Relaxed structures: Ca6In2O

Biaxial strain was applied to Ca6In2O in the (110) plane. Positive strain is tensile. Indices refer to the conventional cell of the ordered crystal (Fm-3m). The atoms and the rest of the lattice relaxed, so that the only stress is the imposed one.

Ca6In2O (Fm-3m), relaxed in PBEsol (VASP):
{"group": "Fm-3m", "cell": {"a": 9.858}, "sites": [["Ca", "24e", 0, 0, 0.2425], ["In", "8c", 0.25, 0.25, 0.25], ["O", "4a", 0, 0, 0]]}

Ca6In2O (Fm-3m), relaxed in r2SCAN+D3(BJ)-ATM (our DFT code):
{"group": "Fm-3m", "cell": {"a": 9.897}, "sites": [["Ca", "24e", 0, 0, 0.2424], ["In", "8c", 0.25, 0.25, 0.25], ["O", "4a", 0, 0, 0]]}

Ca6In2O (Fm-3m), relaxed in HSE06 (our DFT code):
{"group": "Fm-3m", "cell": {"a": 10.011}, "sites": [["Ca", "24e", 0, 0, 0.242], ["In", "8c", 0.25, 0.25, 0.25], ["O", "4a", 0, 0, 0]]}

Ca6In2O (Fm-3m), relaxed in HSE03 (our DFT code):
{"group": "Fm-3m", "cell": {"a": 10.015}, "sites": [["Ca", "24e", 0, 0, 0.2419], ["In", "8c", 0.25, 0.25, 0.25], ["O", "4a", 0, 0, 0]]}

Ca6In2O (Fm-3m), -1% biaxial strain in the (110) plane, relaxed in r2SCAN (our DFT code):
{"group": "Immm", "cell": {"a": 6.969, "b": 7.083, "c": 9.856}, "sites": [["Ca", "4i", 0, 0, 0.2429], ["Ca", "8n", 0.2425, 0.2416, 0], ["In", "4j", 0, 0.5, 0.2493], ["O", "2a", 0, 0, 0]]}

Ca6In2O (Fm-3m), -1% biaxial strain in the (110) plane, relaxed in PBEsol (VASP):
{"group": "Immm", "cell": {"a": 6.901, "b": 7.015, "c": 9.759}, "sites": [["Ca", "4i", 0, 0, 0.2434], ["Ca", "8n", 0.2429, 0.2421, 0], ["In", "4j", 0, 0.5, 0.2493], ["O", "2a", 0, 0, 0]]}

Ca6In2O (Fm-3m), -1% biaxial strain in the (110) plane, relaxed in r2SCAN+D3(BJ)-ATM (our DFT code):
{"group": "Immm", "cell": {"a": 6.928, "b": 7.041, "c": 9.798}, "sites": [["Ca", "4i", 0, 0, 0.2433], ["Ca", "8n", 0.2428, 0.242, 0], ["In", "4j", 0, 0.5, 0.2493], ["O", "2a", 0, 0, 0]]}

Ca6In2O (Fm-3m), -1% biaxial strain in the (110) plane, relaxed in HSE06 (our DFT code):
{"group": "Immm", "cell": {"a": 7.008, "b": 7.126, "c": 9.911}, "sites": [["Ca", "4i", 0, 0, 0.2428], ["Ca", "8n", 0.2425, 0.2415, 0], ["In", "4j", 0, 0.5, 0.2492], ["O", "2a", 0, 0, 0]]}

Ca6In2O (Fm-3m), -1% biaxial strain in the (110) plane, relaxed in HSE03 (our DFT code):
{"group": "Immm", "cell": {"a": 7.011, "b": 7.125, "c": 9.915}, "sites": [["Ca", "4i", 0, 0, 0.2427], ["Ca", "8n", 0.2424, 0.2415, 0], ["In", "4j", 0, 0.5, 0.2493], ["O", "2a", 0, 0, 0]]}

Ca6In2O (Fm-3m), +1% biaxial strain in the (110) plane, relaxed in r2SCAN (our DFT code):
{"group": "Immm", "cell": {"a": 7.0, "b": 7.11, "c": 10.055}, "sites": [["Ca", "4i", 0, 0, 0.2413], ["Ca", "8n", 0.2424, 0.2416, 0], ["In", "4j", 0, 0.5, 0.2493], ["O", "2a", 0, 0, 0]]}

Ca6In2O (Fm-3m), +1% biaxial strain in the (110) plane, relaxed in PBEsol (VASP):
{"group": "Immm", "cell": {"a": 6.931, "b": 7.04, "c": 9.956}, "sites": [["Ca", "4i", 0, 0, 0.2418], ["Ca", "8n", 0.2428, 0.242, 0], ["In", "4j", 0, 0.5, 0.2493], ["O", "2a", 0, 0, 0]]}

Ca6In2O (Fm-3m), +1% biaxial strain in the (110) plane, relaxed in r2SCAN+D3(BJ)-ATM (our DFT code):
{"group": "Immm", "cell": {"a": 6.96, "b": 7.068, "c": 9.996}, "sites": [["Ca", "4i", 0, 0, 0.2416], ["Ca", "8n", 0.2428, 0.242, 0], ["In", "4j", 0, 0.5, 0.2493], ["O", "2a", 0, 0, 0]]}

Ca6In2O (Fm-3m), +1% biaxial strain in the (110) plane, relaxed in HSE06 (our DFT code):
{"group": "Immm", "cell": {"a": 7.038, "b": 7.15, "c": 10.111}, "sites": [["Ca", "4i", 0, 0, 0.2413], ["Ca", "8n", 0.2424, 0.2415, 0], ["In", "4j", 0, 0.5, 0.2492], ["O", "2a", 0, 0, 0]]}

Ca6In2O (Fm-3m), +1% biaxial strain in the (110) plane, relaxed in HSE03 (our DFT code):
{"group": "Immm", "cell": {"a": 7.044, "b": 7.153, "c": 10.115}, "sites": [["Ca", "4i", 0, 0, 0.2412], ["Ca", "8n", 0.2422, 0.2414, 0], ["In", "4j", 0, 0.5, 0.2493], ["O", "2a", 0, 0, 0]]}

Ca6In2O (Fm-3m), +2% biaxial strain in the (110) plane, relaxed in r2SCAN (our DFT code):
{"group": "Immm", "cell": {"a": 6.965, "b": 7.18, "c": 10.155}, "sites": [["Ca", "4i", 0, 0, 0.2406], ["Ca", "8n", 0.2426, 0.241, 0], ["In", "4j", 0, 0.5, 0.2486], ["O", "2a", 0, 0, 0]]}

Ca6In2O (Fm-3m), +2% biaxial strain in the (110) plane, relaxed in PBEsol (VASP):
{"group": "Immm", "cell": {"a": 6.895, "b": 7.11, "c": 10.055}, "sites": [["Ca", "4i", 0, 0, 0.2411], ["Ca", "8n", 0.243, 0.2415, 0], ["In", "4j", 0, 0.5, 0.2486], ["O", "2a", 0, 0, 0]]}

Ca6In2O (Fm-3m), +2% biaxial strain in the (110) plane, relaxed in r2SCAN+D3(BJ)-ATM (our DFT code):
{"group": "Immm", "cell": {"a": 6.925, "b": 7.138, "c": 10.095}, "sites": [["Ca", "4i", 0, 0, 0.2409], ["Ca", "8n", 0.243, 0.2415, 0], ["In", "4j", 0, 0.5, 0.2487], ["O", "2a", 0, 0, 0]]}

Ca6In2O (Fm-3m), +2% biaxial strain in the (110) plane, relaxed in HSE06 (our DFT code):
{"group": "Immm", "cell": {"a": 7.001, "b": 7.22, "c": 10.211}, "sites": [["Ca", "4i", 0, 0, 0.2407], ["Ca", "8n", 0.2426, 0.2409, 0], ["In", "4j", 0, 0.5, 0.2485], ["O", "2a", 0, 0, 0]]}

Ca6In2O (Fm-3m), +2% biaxial strain in the (110) plane, relaxed in HSE03 (our DFT code):
{"group": "Immm", "cell": {"a": 7.01, "b": 7.224, "c": 10.216}, "sites": [["Ca", "4i", 0, 0, 0.2406], ["Ca", "8n", 0.2424, 0.2407, 0], ["In", "4j", 0, 0.5, 0.2486], ["O", "2a", 0, 0, 0]]}

Ca6In2O (Fm-3m), +2% biaxial strain in the (110) plane, other dimensions held, relaxed in r2SCAN (our DFT code):
{"group": "Immm", "cell": {"a": 7.04, "b": 7.18, "c": 10.155}, "sites": [["Ca", "4i", 0, 0, 0.2407], ["Ca", "8n", 0.242, 0.2409, 0], ["In", "4j", 0, 0.5, 0.2491], ["O", "2a", 0, 0, 0]]}

Ca6In2O (Fm-3m), +2% biaxial strain in the (110) plane, other dimensions held, relaxed in PBEsol (VASP):
{"group": "Immm", "cell": {"a": 6.97, "b": 7.11, "c": 10.055}, "sites": [["Ca", "4i", 0, 0, 0.2411], ["Ca", "8n", 0.2424, 0.2413, 0], ["In", "4j", 0, 0.5, 0.2491], ["O", "2a", 0, 0, 0]]}

Ca6In2O (Fm-3m), +2% biaxial strain in the (110) plane, other dimensions held, relaxed in r2SCAN+D3(BJ)-ATM (our DFT code):
{"group": "Immm", "cell": {"a": 6.998, "b": 7.138, "c": 10.095}, "sites": [["Ca", "4i", 0, 0, 0.241], ["Ca", "8n", 0.2424, 0.2413, 0], ["In", "4j", 0, 0.5, 0.2491], ["O", "2a", 0, 0, 0]]}

Ca6In2O (Fm-3m), +2% biaxial strain in the (110) plane, other dimensions held, relaxed in HSE06 (our DFT code):
{"group": "Immm", "cell": {"a": 7.079, "b": 7.22, "c": 10.211}, "sites": [["Ca", "4i", 0, 0, 0.2407], ["Ca", "8n", 0.242, 0.2408, 0], ["In", "4j", 0, 0.5, 0.249], ["O", "2a", 0, 0, 0]]}

Ca6In2O (Fm-3m), +2% biaxial strain in the (110) plane, other dimensions held, relaxed in HSE03 (our DFT code):
{"group": "Immm", "cell": {"a": 7.082, "b": 7.224, "c": 10.216}, "sites": [["Ca", "4i", 0, 0, 0.2406], ["Ca", "8n", 0.2419, 0.2407, 0], ["In", "4j", 0, 0.5, 0.2491], ["O", "2a", 0, 0, 0]]}
